Relaxed structures: SnSi4C5

In SnSi4C5, every Sn atom was replaced by Ge or Pb. Each began in the structure of SnSi4C5, and the atoms and the lattice relaxed within its symmetry.

GeSi4C5 (Cm), relaxed in r2SCAN (VASP):
{"group": "Cm", "cell": {"a": 10.314, "b": 3.11, "c": 7.618, "beta": 119.52}, "sites": [["C", "2a", 0.0014, 0, 0.9986], ["C", "2a", 0.098, 0.5, 0.3897], ["C", "2a", 0.2071, 0, 0.8118], ["C", "2a", 0.3013, 0.5, 0.202], ["C", "2a", 0.3922, 0, 0.598], ["Ge", "2a", 0.1, 0.5, 0.6506], ["Si", "2a", 0.2019, 0, 0.0542], ["Si", "2a", 0.2977, 0.5, 0.4479], ["Si", "2a", 0.4016, 0, 0.8516], ["Si", "2a", 0.4988, 0.5, 0.2455]]}

GeSi4C5 (Cm), relaxed in PBEsol (VASP):
{"group": "Cm", "cell": {"a": 10.319, "b": 3.112, "c": 7.621, "beta": 119.53}, "sites": [["C", "2a", 0.0014, 0, 0.9986], ["C", "2a", 0.098, 0.5, 0.3902], ["C", "2a", 0.2068, 0, 0.8113], ["C", "2a", 0.3013, 0.5, 0.2019], ["C", "2a", 0.3926, 0, 0.5981], ["Ge", "2a", 0.1, 0.5, 0.6506], ["Si", "2a", 0.2019, 0, 0.0542], ["Si", "2a", 0.2977, 0.5, 0.4479], ["Si", "2a", 0.4016, 0, 0.8516], ["Si", "2a", 0.4988, 0.5, 0.2455]]}

PbSi4C5 (Cm), relaxed in PBEsol (VASP):
{"group": "Cm", "cell": {"a": 10.615, "b": 3.189, "c": 7.858, "beta": 119.46}, "sites": [["C", "2a", 0.0063, 0, 0.994], ["C", "2a", 0.0914, 0.5, 0.3596], ["C", "2a", 0.229, 0, 0.8477], ["C", "2a", 0.3055, 0.5, 0.2102], ["C", "2a", 0.3701, 0, 0.5932], ["Pb", "2a", 0.0985, 0.5, 0.6488], ["Si", "2a", 0.2079, 0, 0.0674], ["Si", "2a", 0.2907, 0.5, 0.4425], ["Si", "2a", 0.4061, 0, 0.8559], ["Si", "2a", 0.4945, 0.5, 0.2307]]}

GeSi4C5 (Cm), held on the lattice of SnSi4C5, relaxed in r2SCAN (VASP):
{"group": "Cm", "cell": {"a": 10.525, "b": 3.169, "c": 7.791, "beta": 119.49}, "sites": [["C", "2a", 0.0013, 0, 0.9987], ["C", "2a", 0.0982, 0.5, 0.3897], ["C", "2a", 0.2072, 0, 0.8119], ["C", "2a", 0.3013, 0.5, 0.202], ["C", "2a", 0.3921, 0, 0.5981], ["Ge", "2a", 0.1002, 0.5, 0.6509], ["Si", "2a", 0.2018, 0, 0.0539], ["Si", "2a", 0.2976, 0.5, 0.4478], ["Si", "2a", 0.4013, 0, 0.8514], ["Si", "2a", 0.4989, 0.5, 0.2456]]}

GeSi4C5 (Cm), held on the lattice of SnSi4C5, relaxed in PBEsol (VASP):
{"group": "Cm", "cell": {"a": 10.526, "b": 3.169, "c": 7.785, "beta": 119.47}, "sites": [["C", "2a", 0.0013, 0, 0.9987], ["C", "2a", 0.0982, 0.5, 0.3902], ["C", "2a", 0.2068, 0, 0.8114], ["C", "2a", 0.3012, 0.5, 0.2019], ["C", "2a", 0.3925, 0, 0.5982], ["Ge", "2a", 0.1002, 0.5, 0.6508], ["Si", "2a", 0.2018, 0, 0.0539], ["Si", "2a", 0.2977, 0.5, 0.4479], ["Si", "2a", 0.4014, 0, 0.8514], ["Si", "2a", 0.4989, 0.5, 0.2456]]}
